Relaxed structures: CdBr2

In a sheet of CdBr2, one Cd atom in 12 was replaced by Zn or Tl. All runs used one cell of 36 atoms, in which the atoms and the in-plane lattice relaxed.

A sheet of CdBr2, relaxed in HSE06 (our DFT code):
36
Lattice="0 13.9716 0 -12.0998 -6.9858 0 0 0 16.1864" pbc="T T F"
Br -10.083 -5.821 6.545
Br -8.067 -2.329 6.545
Br -4.033 -2.329 6.545
Br -10.083 1.164 6.545
Br -6.05 1.164 6.545
Br -2.017 1.164 6.545
Br -8.067 4.657 6.545
Br -4.033 4.657 6.545
Br 0 4.657 6.545
Br -6.05 8.15 6.545
Br -2.017 8.15 6.545
Br 0 11.643 6.545
Cd -8.067 -4.657 8.093
Cd -10.083 -1.164 8.093
Cd -6.05 -1.164 8.093
Cd -2.017 -1.164 8.093
Cd -8.067 2.329 8.093
Cd -4.033 2.329 8.093
Cd 0 2.329 8.093
Cd -10.083 5.821 8.093
Cd -6.05 5.822 8.093
Cd -2.017 5.821 8.093
Cd -4.033 9.314 8.093
Cd 0 9.314 8.093
Br -10.083 -3.493 9.641
Br -6.05 -3.493 9.641
Br -8.067 0 9.641
Br -4.033 0 9.641
Br 0 0 9.641
Br -10.083 3.493 9.641
Br -6.05 3.493 9.641
Br -2.017 3.493 9.641
Br -8.067 6.986 9.641
Br -4.033 6.986 9.641
Br 0 6.986 9.641
Br -2.017 10.479 9.641

A sheet of CdBr2, relaxed in SG4 (VASP):
36
Lattice="0 13.7489 0 -11.9069 -6.8745 0 0 0 16.1864" pbc="T T F"
Br -9.922 -5.729 6.53
Br -7.938 -2.291 6.53
Br -3.969 -2.291 6.53
Br -9.922 1.146 6.53
Br -5.953 1.146 6.53
Br -1.984 1.146 6.53
Br -7.938 4.583 6.53
Br -3.969 4.583 6.53
Br 0 4.583 6.53
Br -5.953 8.02 6.53
Br -1.984 8.02 6.53
Br 0 11.457 6.53
Cd -7.938 -4.583 8.093
Cd -9.922 -1.146 8.093
Cd -5.953 -1.146 8.093
Cd -1.984 -1.146 8.093
Cd -7.938 2.291 8.093
Cd -3.969 2.291 8.093
Cd 0 2.291 8.093
Cd -9.922 5.729 8.093
Cd -5.953 5.729 8.093
Cd -1.984 5.729 8.093
Cd -3.969 9.166 8.093
Cd 0 9.166 8.093
Br -9.922 -3.437 9.656
Br -5.953 -3.437 9.656
Br -7.938 0 9.656
Br -3.969 0 9.656
Br 0 0 9.656
Br -9.922 3.437 9.656
Br -5.953 3.437 9.656
Br -1.984 3.437 9.656
Br -7.938 6.874 9.656
Br -3.969 6.874 9.656
Br 0 6.874 9.656
Br -1.984 10.312 9.656

A sheet of CdBr2, relaxed in r2SCAN+rVV10 (our DFT code):
36
Lattice="0 13.7735 0 -11.9282 -6.8868 0 0 0 16.1864" pbc="T T F"
Br -9.94 -5.739 6.521
Br -7.952 -2.296 6.521
Br -3.976 -2.296 6.521
Br -9.94 1.148 6.521
Br -5.964 1.148 6.521
Br -1.988 1.148 6.521
Br -7.952 4.591 6.521
Br -3.976 4.591 6.521
Br 0 4.591 6.521
Br -5.964 8.035 6.521
Br -1.988 8.035 6.521
Br 0 11.478 6.521
Cd -7.952 -4.591 8.093
Cd -9.94 -1.148 8.093
Cd -5.964 -1.148 8.093
Cd -1.988 -1.148 8.093
Cd -7.952 2.296 8.093
Cd -3.976 2.296 8.093
Cd 0 2.296 8.093
Cd -9.94 5.739 8.093
Cd -5.964 5.739 8.093
Cd -1.988 5.739 8.093
Cd -3.976 9.182 8.093
Cd 0 9.182 8.093
Br -9.94 -3.443 9.665
Br -5.964 -3.443 9.665
Br -7.952 0 9.665
Br -3.976 0 9.665
Br 0 0 9.665
Br -9.94 3.443 9.665
Br -5.964 3.443 9.665
Br -1.988 3.443 9.665
Br -7.952 6.887 9.665
Br -3.976 6.887 9.665
Br 0 6.887 9.665
Br -1.988 10.33 9.665

A sheet of CdBr2, relaxed in PBEsol+D3(BJ) (SIESTA):
36
Lattice="0 13.5127 0 -11.7023 -6.7564 0 0 0 16.1864" pbc="T T F"
Br -9.752 -5.63 6.493
Br -7.802 -2.252 6.493
Br -3.901 -2.252 6.493
Br -9.752 1.126 6.493
Br -5.851 1.126 6.493
Br -1.95 1.126 6.493
Br -7.802 4.504 6.493
Br -3.901 4.504 6.493
Br 0 4.504 6.493
Br -5.851 7.882 6.493
Br -1.95 7.882 6.493
Br 0 11.261 6.493
Cd -7.802 -4.504 8.093
Cd -9.752 -1.126 8.093
Cd -5.851 -1.126 8.093
Cd -1.95 -1.126 8.093
Cd -7.802 2.252 8.093
Cd -3.901 2.252 8.093
Cd 0 2.252 8.093
Cd -9.752 5.63 8.093
Cd -5.851 5.63 8.093
Cd -1.95 5.63 8.093
Cd -3.901 9.008 8.093
Cd 0 9.008 8.093
Br -9.752 -3.378 9.692
Br -5.851 -3.378 9.692
Br -7.802 0 9.692
Br -3.901 0 9.692
Br 0 0 9.692
Br -9.752 3.378 9.692
Br -5.851 3.378 9.692
Br -1.95 3.378 9.692
Br -7.802 6.756 9.692
Br -3.901 6.756 9.692
Br 0 6.756 9.692
Br -1.95 10.135 9.692

Zn substituting for Cd in a sheet of CdBr2, 1 in 12, relaxed in HSE06 (our DFT code):
36
Lattice="0 13.8974 0 -12.0355 -6.9487 0 0 0 16.1864" pbc="T T F"
Br -8.029 -2.319 6.539
Br -3.999 -2.304 6.542
Br -10.034 1.141 6.542
Br -6.001 1.163 6.542
Br -8.036 4.644 6.542
Br -4.006 4.629 6.539
Br -6.034 8.112 6.542
Br -2.002 8.09 6.542
Br 0 11.588 6.539
Br -10.142 -5.726 6.585
Br -1.894 1.223 6.585
Br 0 4.503 6.585
Cd -8.059 -4.632 8.093
Cd -10.047 -1.189 8.093
Cd -6.018 -1.158 8.093
Cd -1.988 -1.127 8.093
Cd -8.024 2.316 8.093
Cd -3.976 2.316 8.093
Zn 0 2.316 8.093
Cd -10.047 5.821 8.093
Cd -6.018 5.791 8.093
Cd -1.988 5.76 8.093
Cd -4.012 9.265 8.093
Cd 0 9.265 8.093
Br -10.142 -3.539 9.601
Br -6.034 -3.479 9.644
Br -8.036 -0.012 9.644
Br -4.006 0.003 9.647
Br 0 0.129 9.601
Br -1.894 3.41 9.601
Br -10.034 3.491 9.644
Br -6.001 3.469 9.644
Br -3.999 6.937 9.644
Br 0 6.942 9.647
Br -8.029 6.952 9.647
Br -2.002 10.44 9.644

Zn substituting for Cd in a sheet of CdBr2, 1 in 12, relaxed in PBEsol (our DFT code):
36
Lattice="0 13.6695 0 -11.8382 -6.8348 0 0 0 16.1864" pbc="T T F"
Br -7.895 -2.28 6.53
Br -3.933 -2.267 6.535
Br -9.869 1.122 6.535
Br -5.902 1.145 6.535
Br -7.905 4.568 6.535
Br -3.943 4.555 6.53
Br -5.936 7.98 6.535
Br -1.97 7.957 6.535
Br 0 11.395 6.53
Br -9.978 -5.63 6.581
Br -1.86 1.205 6.581
Br 0 4.426 6.581
Cd -7.925 -4.557 8.093
Cd -9.882 -1.168 8.093
Cd -5.919 -1.139 8.093
Cd -1.956 -1.11 8.093
Cd -7.892 2.278 8.093
Cd -3.913 2.278 8.093
Zn 0 2.278 8.093
Cd -9.882 5.724 8.093
Cd -5.919 5.696 8.093
Cd -1.956 5.667 8.093
Cd -3.946 9.113 8.093
Cd 0 9.113 8.093
Br -9.978 -3.483 9.605
Br 0 0.131 9.605
Br -1.86 3.352 9.605
Br -5.936 -3.423 9.651
Br -7.905 -0.012 9.651
Br -3.943 0.002 9.655
Br -9.869 3.435 9.651
Br -5.902 3.412 9.651
Br -7.895 6.837 9.655
Br -3.933 6.823 9.651
Br 0 6.831 9.655
Br -1.97 10.269 9.651

Zn substituting for Cd in a sheet of CdBr2, 1 in 12, relaxed in r2SCAN (our DFT code):
36
Lattice="0 13.8256 0 -11.9733 -6.9128 0 0 0 16.1864" pbc="T T F"
Br -7.986 -2.306 6.524
Br -3.978 -2.292 6.528
Br -9.981 1.135 6.528
Br -5.97 1.158 6.528
Br -7.995 4.62 6.528
Br -3.988 4.607 6.524
Br -1.992 8.048 6.528
Br -6.003 8.07 6.528
Br 0 11.525 6.524
Br -10.091 -5.695 6.575
Br -1.883 1.217 6.575
Br 0 4.478 6.575
Cd -8.016 -4.609 8.093
Cd -9.995 -1.181 8.093
Cd -5.987 -1.152 8.093
Cd -1.979 -1.123 8.093
Cd -7.982 2.304 8.093
Cd -3.957 2.304 8.093
Zn 0 2.304 8.093
Cd -1.979 5.731 8.093
Cd -9.995 5.79 8.093
Cd -5.987 5.761 8.093
Cd -3.991 9.217 8.093
Cd 0 9.217 8.093
Br -10.091 -3.522 9.611
Br 0 0.13 9.611
Br -1.883 3.391 9.611
Br -6.003 -3.462 9.658
Br -7.995 -0.012 9.658
Br -3.988 0.002 9.662
Br -9.981 3.474 9.658
Br -5.97 3.451 9.658
Br -7.986 6.915 9.662
Br -3.978 6.901 9.658
Br 0 6.909 9.662
Br -1.992 10.386 9.658

Zn substituting for Cd in a sheet of CdBr2, 1 in 12, relaxed in SG4 (VASP):
36
Lattice="0 13.6783 0 -11.8457 -6.8391 0 0 0 16.1864" pbc="T T F"
Br -7.9 -2.281 6.523
Br -3.934 -2.268 6.528
Br -9.875 1.121 6.528
Br -5.905 1.146 6.528
Br -7.912 4.572 6.528
Br -3.946 4.558 6.523
Br -5.941 7.985 6.528
Br -1.971 7.96 6.528
Br 0 11.402 6.523
Br -9.988 -5.632 6.576
Br -1.857 1.207 6.576
Br 0 4.424 6.576
Cd -7.932 -4.559 8.093
Cd -9.889 -1.17 8.093
Cd -5.923 -1.14 8.093
Cd -1.957 -1.11 8.093
Cd -7.897 2.28 8.093
Cd -3.914 2.28 8.093
Zn 0 2.28 8.093
Cd -9.889 5.729 8.093
Cd -5.923 5.699 8.093
Cd -1.957 5.67 8.093
Cd -3.949 9.119 8.093
Cd 0 9.119 8.093
Br -9.988 -3.487 9.609
Br 0 0.135 9.609
Br -1.857 3.352 9.609
Br -5.941 -3.426 9.658
Br -7.912 -0.012 9.658
Br -3.946 0.002 9.663
Br -9.875 3.438 9.658
Br -5.905 3.413 9.658
Br -7.9 6.841 9.663
Br -3.934 6.827 9.658
Br 0 6.836 9.663
Br -1.971 10.277 9.658

Zn substituting for Cd in a sheet of CdBr2, 1 in 12, relaxed in r2SCAN+rVV10 (our DFT code):
36
Lattice="0 13.7054 0 -11.8692 -6.8527 0 0 0 16.1864" pbc="T T F"
Br -7.915 -2.285 6.514
Br -3.943 -2.273 6.518
Br -9.894 1.125 6.518
Br -5.918 1.148 6.518
Br -7.926 4.58 6.518
Br -3.955 4.567 6.514
Br -5.951 8.001 6.518
Br -1.975 7.978 6.518
Br 0 11.423 6.514
Br -10.002 -5.647 6.569
Br -1.867 1.206 6.569
Br 0 4.44 6.569
Cd -7.944 -4.568 8.093
Cd -9.907 -1.169 8.093
Cd -5.935 -1.142 8.093
Cd -1.963 -1.115 8.093
Cd -7.913 2.284 8.093
Cd -3.925 2.284 8.093
Zn 0 2.284 8.093
Cd -9.907 5.738 8.093
Cd -5.935 5.711 8.093
Cd -1.963 5.683 8.093
Cd -3.956 9.137 8.093
Cd 0 9.137 8.093
Br -10.002 -3.49 9.617
Br 0 0.128 9.617
Br -1.867 3.362 9.617
Br -5.951 -3.432 9.668
Br -7.926 -0.011 9.668
Br -3.955 0.001 9.672
Br -9.894 3.444 9.668
Br -5.918 3.421 9.668
Br -3.943 6.841 9.668
Br -7.915 6.854 9.672
Br 0 6.851 9.672
Br -1.975 10.296 9.668

Zn substituting for Cd in a sheet of CdBr2, 1 in 12, relaxed in PBEsol+D3(BJ) (SIESTA):
36
Lattice="0 13.4466 0 -11.6451 -6.7233 0 0 0 16.1864" pbc="T T F"
Br -9.813 -5.54 6.543
Br -7.763 -2.241 6.485
Br -3.868 -2.23 6.49
Br -9.707 1.103 6.49
Br -5.806 1.127 6.49
Br -1.832 1.183 6.543
Br 0 4.357 6.543
Br -7.777 4.493 6.49
Br -3.882 4.483 6.485
Br -1.938 7.826 6.49
Br -5.839 7.85 6.49
Br 0 11.205 6.485
Cd -7.792 -4.482 8.093
Cd -9.719 -1.145 8.093
Cd -5.823 -1.121 8.093
Cd -1.926 -1.096 8.093
Cd -7.763 2.241 8.093
Cd -3.853 2.241 8.093
Zn 0 2.241 8.093
Cd -9.719 5.628 8.093
Cd -5.823 5.603 8.093
Cd -1.926 5.578 8.093
Cd -3.882 8.964 8.093
Cd 0 8.964 8.093
Br -9.813 -3.424 9.642
Br 0 0.125 9.642
Br -1.832 3.299 9.642
Br -5.839 -3.368 9.696
Br -7.777 -0.011 9.696
Br -3.882 0 9.701
Br -9.707 3.379 9.696
Br -5.806 3.355 9.696
Br -7.763 6.723 9.701
Br -3.868 6.712 9.696
Br 0 6.724 9.701
Br -1.938 10.103 9.696

Tl substituting for Cd in a sheet of CdBr2, 1 in 12, spin-polarized, relaxed in HSE06 (our DFT code):
36
Lattice="0 14.0561 0 -12.173 -7.0281 0 0 0 16.1864" pbc="T T F"
Br -2.165 1.093 6.499
Br -10.14 1.191 6.549
Br -6.106 1.165 6.549
Br -8.1 4.672 6.549
Br 0 4.842 6.499
Br -10.008 8.121 6.499
Br -6.067 8.193 6.549
Br -2.033 8.219 6.549
Br -4.073 11.7 6.549
Br -8.112 -2.34 6.552
Br -4.061 4.688 6.552
Br 0 11.709 6.552
Cd -6.086 -1.171 8.093
Cd -10.126 -1.139 8.093
Cd -8.115 2.343 8.093
Cd -4.095 2.343 8.093
Tl 0 2.343 8.093
Cd -10.126 5.825 8.093
Cd -6.086 5.857 8.093
Cd -2.047 5.889 8.093
Cd -8.078 9.371 8.093
Cd -4.058 9.371 8.093
Cd 0 9.371 8.093
Cd -2.047 12.853 8.093
Br -8.1 0.014 9.636
Br -4.061 -0.002 9.634
Br -10.14 3.494 9.636
Br -6.106 3.52 9.636
Br -8.112 7.026 9.634
Br -4.073 7.042 9.636
Br 0 7.032 9.634
Br -6.067 10.548 9.636
Br -2.033 10.522 9.636
Br -10.008 -3.436 9.687
Br -2.165 3.592 9.687
Br 0 13.899 9.687

Tl substituting for Cd in a sheet of CdBr2, 1 in 12, spin-polarized, relaxed in PBEsol (our DFT code):
36
Lattice="0 13.8209 0 -11.9692 -6.9104 0 0 0 16.1864" pbc="T T F"
Br -7.979 -2.303 6.545
Br -6.004 1.144 6.542
Br -2.14 1.068 6.484
Br -9.971 1.173 6.542
Br -7.963 4.594 6.542
Br -3.99 4.607 6.545
Br 0 4.774 6.484
Br -9.83 7.979 6.484
Br -5.965 8.055 6.542
Br -1.998 8.083 6.542
Br -4.006 11.504 6.542
Br 0 11.517 6.545
Cd -5.985 -1.152 8.093
Cd -9.957 -1.122 8.093
Cd -7.979 2.303 8.093
Cd -4.024 2.303 8.093
Tl 0 2.303 8.093
Cd -9.957 5.729 8.093
Cd -5.985 5.759 8.093
Cd -2.012 5.789 8.093
Cd -7.945 9.214 8.093
Cd -3.99 9.214 8.093
Cd 0 9.214 8.093
Cd -2.012 12.639 8.093
Br -7.963 0.013 9.644
Br -3.99 0 9.641
Br -9.971 3.434 9.644
Br -6.004 3.463 9.644
Br -7.979 6.91 9.641
Br -4.006 6.924 9.644
Br 0 6.911 9.641
Br -1.998 10.345 9.644
Br -5.965 10.373 9.644
Br -9.83 -3.372 9.702
Br -2.14 3.539 9.702
Br 0 13.654 9.702

Tl substituting for Cd in a sheet of CdBr2, 1 in 12, spin-polarized, relaxed in r2SCAN (our DFT code):
36
Lattice="0 13.9804 0 -12.1074 -6.9902 0 0 0 16.1864" pbc="T T F"
Br -8.07 -2.329 6.537
Br -2.161 1.083 6.478
Br -10.085 1.186 6.535
Br -6.074 1.158 6.535
Br -8.056 4.646 6.535
Br -4.038 4.661 6.537
Br 0 4.825 6.478
Br -9.947 8.073 6.478
Br -6.034 8.148 6.535
Br -2.022 8.176 6.535
Br -4.052 11.636 6.535
Br 0 11.648 6.537
Cd -6.054 -1.165 8.093
Cd -10.072 -1.134 8.093
Cd -8.072 2.33 8.093
Cd -4.071 2.33 8.093
Tl 0 2.33 8.093
Cd -10.072 5.794 8.093
Cd -6.054 5.825 8.093
Cd -2.036 5.856 8.093
Cd -8.036 9.32 8.093
Cd -4.036 9.32 8.093
Cd 0 9.32 8.093
Cd -2.036 12.785 8.093
Br -4.038 -0.001 9.648
Br -8.07 6.989 9.648
Br 0 6.992 9.648
Br -9.947 -3.413 9.707
Br -8.056 0.014 9.651
Br -10.085 3.474 9.651
Br -6.074 3.502 9.651
Br -2.161 3.577 9.707
Br -4.052 7.004 9.651
Br -6.034 10.492 9.651
Br -2.022 10.464 9.651
Br 0 13.816 9.707

Tl substituting for Cd in a sheet of CdBr2, 1 in 12, spin-polarized, relaxed in r2SCAN+rVV10 (our DFT code):
36
Lattice="0 13.8524 0 -11.9965 -6.9262 0 0 0 16.1864" pbc="T T F"
Br -7.998 -2.309 6.528
Br -6.018 1.147 6.526
Br -2.137 1.075 6.466
Br -9.993 1.175 6.526
Br -7.982 4.604 6.526
Br -3.999 4.617 6.528
Br 0 4.777 6.466
Br -9.859 8.001 6.466
Br -5.979 8.074 6.526
Br -2.003 8.101 6.526
Br -4.015 11.53 6.526
Br 0 11.544 6.528
Cd -5.998 -1.154 8.093
Cd -9.981 -1.126 8.093
Cd -7.998 2.309 8.093
Cd -4.031 2.309 8.093
Tl 0 2.309 8.093
Cd -9.981 5.744 8.093
Cd -5.998 5.772 8.093
Cd -2.016 5.8 8.093
Cd -7.965 9.235 8.093
Cd -3.999 9.235 8.093
Cd 0 9.235 8.093
Cd -2.016 12.67 8.093
Br -9.859 -3.383 9.72
Br -7.982 0.014 9.66
Br -3.999 0 9.658
Br -9.993 3.443 9.66
Br -6.018 3.47 9.66
Br -2.137 3.543 9.72
Br -7.998 6.926 9.658
Br -4.015 6.94 9.66
Br 0 6.926 9.658
Br -5.979 10.396 9.66
Br -2.003 10.369 9.66
Br 0 13.693 9.72

Tl substituting for Cd in a sheet of CdBr2, 1 in 12, spin-polarized, relaxed in PBEsol+D3(BJ) (SIESTA):
36
Lattice="0 13.592 0 -11.771 -6.796 0 0 0 16.1864" pbc="T T F"
Br -2.11 1.047 6.432
Br 0 4.702 6.432
Br -9.661 7.843 6.432
Br -7.85 -2.267 6.502
Br -5.908 1.124 6.496
Br -9.806 1.156 6.496
Br -7.829 4.516 6.496
Br -3.921 4.529 6.502
Br -5.863 7.92 6.496
Br -1.965 7.952 6.496
Br -3.943 11.312 6.496
Br 0 11.329 6.502
Cd -9.792 -1.103 8.093
Cd -5.886 -1.133 8.093
Cd -7.847 2.265 8.093
Cd -3.958 2.265 8.093
Tl 0 2.265 8.093
Cd -9.792 5.634 8.093
Cd -5.886 5.663 8.093
Cd -1.979 5.693 8.093
Cd -7.813 9.061 8.093
Cd -3.924 9.061 8.093
Cd 0 9.061 8.093
Cd -1.979 12.43 8.093
Br -7.829 0.015 9.69
Br -3.921 0.001 9.684
Br -9.806 3.374 9.69
Br -5.908 3.407 9.69
Br -7.85 6.797 9.684
Br -3.943 6.811 9.69
Br 0 6.793 9.684
Br -5.863 10.203 9.69
Br -1.965 10.17 9.69
Br -9.661 -3.312 9.754
Br -2.11 3.484 9.754
Br 0 13.421 9.754
